Relaxed structures: Mg2PN3

In Mg2PN3, one P atom in 6 was replaced by Ni or Ga. All runs used one cell of 36 atoms, in which the atoms and the lattice relaxed.

Mg2PN3 (Cmc21), relaxed in HISS:
{"group": "Cmc2_1", "cell": {"a": 9.68, "b": 5.624, "c": 4.676}, "sites": [["Mg", "8b", 0.1635, 0.166, 0.4986], ["N", "4a", 0, 0.3913, 0.3747], ["N", "8b", 0.1399, 0.1977, 0.9501], ["P", "4a", 0, 0.3387, 0.0215]]}

Ni substituting for P in Mg2PN3 (Cmc21), 1 in 6, spin-polarized, relaxed in r2SCAN:
36
Lattice="4.8678 -2.8749 -4.7157 -4.8678 -2.8749 -4.7157 0 5.7075 -4.6906" pbc="T T T"
N -1.372 1.102 -11.506
N 1.372 1.102 -11.506
N 0 -2.291 -11.193
P 0 -1.99 -9.533
Mg -1.598 0.92 -9.347
Mg 1.598 0.92 -9.347
N -1.367 -1.172 -9.212
N 1.367 -1.172 -9.212
N -3.496 1.738 -9.109
N 3.496 1.738 -9.109
N 0 2.208 -8.92
N 0 -3.522 -8.834
P 0 -3.817 -7.156
Mg -1.601 -1.038 -7.083
Mg 1.601 -1.038 -7.083
Ni 0 1.939 -7.11
Mg -3.3 1.913 -7.008
Mg 3.3 1.913 -7.008
N -3.508 -1.762 -6.85
N 3.508 -1.762 -6.85
N -1.447 0.987 -6.849
N 1.447 0.987 -6.849
N 0 -2.262 -6.497
N 0 3.646 -6.421
P 0 -1.931 -4.825
P 0 3.833 -4.77
Mg -3.277 -1.925 -4.715
Mg 3.277 -1.925 -4.715
Mg -1.574 0.936 -4.705
Mg 1.574 0.936 -4.705
N -1.367 -1.13 -4.495
N 1.367 -1.13 -4.495
N 0 2.254 -4.131
P 0 1.93 -2.466
Mg -1.593 -0.939 -2.376
Mg 1.593 -0.939 -2.376

Ni substituting for P in Mg2PN3 (Cmc21), 1 in 6, spin-polarized, relaxed in PBEsol:
36
Lattice="4.873 -2.8798 -4.7131 -4.873 -2.8798 -4.7131 0 5.7264 -4.6935" pbc="T T T"
N -1.377 1.11 -11.504
N 1.377 1.11 -11.504
N 0 -2.291 -11.191
P 0 -1.989 -9.528
Mg -1.594 0.931 -9.341
Mg 1.594 0.931 -9.341
N -1.372 -1.165 -9.211
N 1.372 -1.165 -9.211
N -3.497 1.748 -9.111
N 3.497 1.748 -9.111
N 0 2.231 -8.918
N 0 -3.526 -8.831
P 0 -3.823 -7.15
Mg -1.605 -1.036 -7.08
Mg 1.605 -1.036 -7.08
Ni 0 1.948 -7.11
Mg -3.303 1.923 -7.004
Mg 3.303 1.923 -7.004
N -1.447 0.99 -6.852
N 1.447 0.99 -6.852
N -3.51 -1.767 -6.845
N 3.51 -1.767 -6.845
N 0 -2.262 -6.499
N 0 3.652 -6.429
P 0 -1.929 -4.823
P 0 3.84 -4.77
Mg -3.281 -1.928 -4.712
Mg 3.281 -1.928 -4.712
Mg -1.574 0.943 -4.71
Mg 1.574 0.943 -4.71
N -1.373 -1.123 -4.497
N 1.373 -1.123 -4.497
N 0 2.261 -4.13
P 0 1.934 -2.463
Mg -1.594 -0.94 -2.376
Mg 1.594 -0.94 -2.376

Ni substituting for P in Mg2PN3 (Cmc21), 1 in 6, spin-polarized, relaxed in HSE06:
36
Lattice="4.8556 -2.875 -4.7221 -4.8556 -2.875 -4.7221 0 5.6931 -4.688" pbc="T T T"
N -1.368 1.089 -11.513
N 1.368 1.089 -11.513
N 0 -2.299 -11.198
P 0 -1.998 -9.542
Mg -1.599 0.904 -9.37
Mg 1.599 0.904 -9.37
N -1.365 -1.183 -9.221
N 1.365 -1.183 -9.221
N -3.487 1.726 -9.109
N 3.487 1.726 -9.109
N 0 2.182 -8.915
N 0 -3.522 -8.837
P 0 -3.817 -7.164
Mg -1.593 -1.044 -7.098
Mg 1.593 -1.044 -7.098
Ni 0 1.936 -7.111
Mg -3.291 1.907 -7.023
Mg 3.291 1.907 -7.023
N -3.499 -1.762 -6.856
N 3.499 -1.762 -6.856
N -1.426 0.983 -6.853
N 1.426 0.983 -6.853
N 0 -2.271 -6.493
N 0 3.635 -6.415
P 0 -1.939 -4.826
P 0 3.825 -4.769
Mg -3.269 -1.928 -4.726
Mg 3.269 -1.928 -4.726
Mg -1.568 0.926 -4.704
Mg 1.568 0.926 -4.704
N -1.362 -1.138 -4.495
N 1.362 -1.138 -4.495
N 0 2.25 -4.125
P 0 1.929 -2.465
Mg -1.587 -0.938 -2.38
Mg 1.587 -0.938 -2.38

Ni substituting for P in Mg2PN3 (Cmc21), 1 in 6, spin-polarized, relaxed in HISS:
36
Lattice="4.842 -2.8673 -4.69 -4.842 -2.8673 -4.69 0 5.6735 -4.6535" pbc="T T T"
N -1.36 1.084 -11.437
N 1.36 1.084 -11.437
N 0 -2.299 -11.124
P 0 -1.996 -9.48
Mg -1.597 0.896 -9.299
Mg 1.597 0.896 -9.299
N -1.357 -1.187 -9.161
N 1.357 -1.187 -9.161
N -3.482 1.717 -9.051
N 3.482 1.717 -9.051
N 0 -3.508 -8.778
N 0 2.17 -8.844
P 0 -3.806 -7.118
Ni 0 1.931 -7.052
Mg -1.587 -1.044 -7.04
Mg 1.587 -1.044 -7.04
Mg -3.282 1.9 -6.973
Mg 3.282 1.9 -6.973
N -3.493 -1.753 -6.817
N 3.493 -1.753 -6.817
N -1.416 0.981 -6.811
N 1.416 0.981 -6.811
N 0 -2.275 -6.445
N 0 3.623 -6.376
P 0 -1.938 -4.791
Mg -3.259 -1.923 -4.687
Mg 3.259 -1.923 -4.687
Mg -1.565 0.919 -4.657
Mg 1.565 0.919 -4.657
P 0 3.813 -4.741
N -1.354 -1.141 -4.467
N 1.354 -1.141 -4.467
N 0 2.249 -4.102
P 0 1.927 -2.453
Mg -1.585 -0.934 -2.354
Mg 1.585 -0.934 -2.354

Ga substituting for P in Mg2PN3 (Cmc21), 1 in 6, spin-polarized, relaxed in r2SCAN:
36
Lattice="4.901 -2.856 -4.7703 -4.901 -2.856 -4.7703 0 5.6859 -4.7546" pbc="T T T"
N -1.379 1.133 -11.667
N 1.379 1.133 -11.667
N 0 -2.279 -11.295
P 0 -1.968 -9.636
Mg -1.611 0.952 -9.507
Mg 1.611 0.952 -9.507
N -1.357 -1.136 -9.303
N 1.357 -1.136 -9.303
N -3.524 1.738 -9.182
N 3.524 1.738 -9.182
N 0 2.195 -9.098
N 0 -3.499 -8.942
P 0 -3.764 -7.254
Mg -1.638 -1.002 -7.16
Mg 1.638 -1.002 -7.16
Ga 0 1.927 -7.195
Mg -3.352 1.909 -7.075
Mg 3.352 1.909 -7.075
N -3.542 -1.768 -6.932
N 3.542 -1.768 -6.932
N -1.583 0.983 -6.876
N 1.583 0.983 -6.876
N 0 -2.201 -6.623
N 0 3.67 -6.441
P 0 -1.968 -4.933
Mg -3.299 -1.912 -4.784
Mg 3.299 -1.912 -4.784
Mg -1.615 0.932 -4.77
Mg 1.615 0.932 -4.77
P 0 3.823 -4.82
N -1.366 -1.148 -4.565
N 1.366 -1.148 -4.565
N 0 2.239 -4.164
P 0 1.907 -2.491
Mg -1.586 -0.952 -2.44
Mg 1.586 -0.952 -2.44

Ga substituting for P in Mg2PN3 (Cmc21), 1 in 6, spin-polarized, relaxed in PBEsol:
36
Lattice="4.912 -2.8625 -4.7598 -4.912 -2.8625 -4.7598 0 5.7102 -4.751" pbc="T T T"
N -1.384 1.147 -11.64
N 1.384 1.147 -11.64
N 0 -2.28 -11.278
P 0 -1.97 -9.617
Mg -1.618 0.959 -9.443
Mg 1.618 0.959 -9.443
N -1.365 -1.14 -9.292
N 1.365 -1.14 -9.292
N -3.536 1.762 -9.17
N 3.536 1.762 -9.17
N 0 2.215 -9.092
N 0 -3.509 -8.921
P 0 -3.769 -7.228
Mg -1.642 -0.997 -7.153
Mg 1.642 -0.997 -7.153
Ga 0 1.939 -7.186
Mg -3.353 1.923 -7.06
Mg 3.353 1.923 -7.06
N -3.55 -1.768 -6.918
N 3.55 -1.768 -6.918
N -1.585 0.988 -6.887
N 1.585 0.988 -6.887
N 0 -2.197 -6.617
N 0 3.685 -6.44
P 0 -1.972 -4.922
Mg -3.307 -1.914 -4.771
Mg 3.307 -1.914 -4.771
Mg -1.611 0.933 -4.796
Mg 1.611 0.933 -4.796
P 0 3.846 -4.816
N -1.37 -1.151 -4.551
N 1.37 -1.151 -4.551
N 0 2.256 -4.162
P 0 1.919 -2.491
Mg -1.59 -0.952 -2.427
Mg 1.59 -0.952 -2.427

Ga substituting for P in Mg2PN3 (Cmc21), 1 in 6, spin-polarized, relaxed in HSE06:
36
Lattice="4.8893 -2.8659 -4.8016 -4.8893 -2.8659 -4.8016 0 5.6437 -4.7488" pbc="T T T"
N -1.377 1.072 -11.717
N 1.377 1.072 -11.717
N 0 -2.329 -11.338
P 0 -1.998 -9.677
Mg -1.608 0.907 -9.618
Mg 1.608 0.907 -9.618
N -1.353 -1.168 -9.34
N 1.353 -1.168 -9.34
N -3.504 1.686 -9.182
N 3.504 1.686 -9.182
N 0 2.14 -9.099
N 0 -3.527 -8.989
P 0 -3.789 -7.31
Mg -1.624 -1.05 -7.21
Mg 1.624 -1.05 -7.21
Ga 0 1.928 -7.198
Mg -3.369 1.865 -7.098
Mg 3.369 1.865 -7.098
N -3.53 -1.795 -6.989
N 3.53 -1.795 -6.989
N -1.573 0.94 -6.874
N 1.573 0.94 -6.874
N 0 -2.238 -6.653
N 0 3.647 -6.44
P 0 -1.978 -4.97
Mg -3.291 -1.936 -4.83
Mg 3.291 -1.936 -4.83
P 0 3.804 -4.813
Mg -1.627 0.93 -4.687
Mg 1.627 0.93 -4.687
N -1.363 -1.145 -4.619
N 1.363 -1.145 -4.619
N 0 2.218 -4.17
Mg -1.578 -0.968 -2.466
Mg 1.578 -0.968 -2.466
P 0 1.895 -2.495

Ga substituting for P in Mg2PN3 (Cmc21), 1 in 6, spin-polarized, relaxed in HISS:
36
Lattice="4.8708 -2.8483 -4.7775 -4.8708 -2.8483 -4.7775 0 5.6271 -4.7358" pbc="T T T"
N -1.367 1.084 -11.679
N 1.367 1.084 -11.679
N 0 -2.308 -11.285
P 0 -1.976 -9.633
Mg -1.602 0.917 -9.589
Mg 1.602 0.917 -9.589
N -1.346 -1.152 -9.299
N 1.346 -1.152 -9.299
N -3.494 1.686 -9.146
N 3.494 1.686 -9.146
N 0 2.143 -9.064
N 0 -3.494 -8.947
P 0 -3.762 -7.281
Mg -1.616 -1.04 -7.164
Mg 1.616 -1.04 -7.164
Ga 0 1.945 -7.186
Mg -3.359 1.868 -7.075
Mg 3.359 1.868 -7.075
N -3.52 -1.776 -6.966
N 3.52 -1.776 -6.966
N -1.56 0.953 -6.846
N 1.56 0.953 -6.846
N 0 -2.227 -6.619
N 0 3.636 -6.415
P 0 -1.968 -4.945
Mg -3.276 -1.925 -4.801
Mg 3.276 -1.925 -4.801
P 0 3.794 -4.799
N -1.354 -1.138 -4.599
N 1.354 -1.138 -4.599
Mg -1.624 0.927 -4.64
Mg 1.624 0.927 -4.64
N 0 2.217 -4.155
Mg -1.571 -0.964 -2.455
Mg 1.571 -0.964 -2.455
P 0 1.894 -2.491
